Tetragonal CsNaSe from first principles

This crystal was built from CsRbSe (P42/mmc) by replacing Rb by Na.

VASP relaxed the cell in PBEsol, with PBE PAW potentials (Na_pv, Se, Cs_sv), a 520 eV cutoff, Gaussian smearing of 0.02 eV. A copy was also relaxed with the hybrid HSE06 (VASP), the machine-learned potential PET-OMat-S and r2SCAN (GPAW).

Computing times, on virtual CPUs of a shared Intel Xeon server
Method | k-points | One run
PBEsol (VASP) | 5×5×3 | not given
r2SCAN (GPAW) | 5×5×3 | 2 min on 2 CPUs
mBEEF (VASP) | 5×5×3 | not given
revM11 (VASP) | 3×3×2 | not given
HSE06 (VASP) | 3×3×2 | not given
PET-OMat-S | n/a | under 1 s on 1 CPU
One run is the wall time to compute the 6-atom cell from scratch, at fixed geometry with those k-points, plus any analysis of its bands, orbitals and charges, which differs between methods. Semilocal runs correct the energies, forces and stresses of HSE06 (VASP) for a coarse k-mesh, and a single run's time leaves them out.

A machine-learned potential finds that this structure, once disturbed, distorts and gains at least 102 meV per atom. The HSE06 k-mesh is coarse, which can put its gap about 0.05 eV off.

The crystal is tetragonal (P42/mmc). Its primitive cell in extended XYZ format, in Å:
6
Lattice="5.551 0 0 0 5.551 0 0 0 7.6964" pbc="T T T"
Se 0 2.776 0
Se 2.776 0 3.848
Na 2.776 2.776 1.924
Na 2.776 2.776 5.772
Cs 0 0 1.924
Cs 0 0 5.772

Property | PBEsol | HSE06 | PET-OMat-S | r2SCAN
Band gap (eV) | 0.92 | 1.79 | n/a | 1.35
Formation energy (eV/atom) | −0.891 | −0.979 | −0.896 | −1.061
Volume per atom (Å³) | 39.53 | 40.95 | 41.72 | 41.14
Harmonic-mean electron mass (m_e) | 0.292 | 0.316 | n/a | 0.321
Harmonic-mean hole mass (m_e) | 1.67 | 1.75 | n/a | 1.90
Highest TO phonon at Γ (cm⁻¹) | 138 | 136 | 131 | 140

In PBEsol the gap is indirect; the valence edge is mainly Se p; the conduction edge is mainly Na s and Se s. revM11 typically makes a semiconductor's gap 4.3 eV too wide. The hybrid revM11 in the program VASP disagrees on the band gap, giving 5.56 eV.

At 0 K, PBEsol finds it unstable against strain.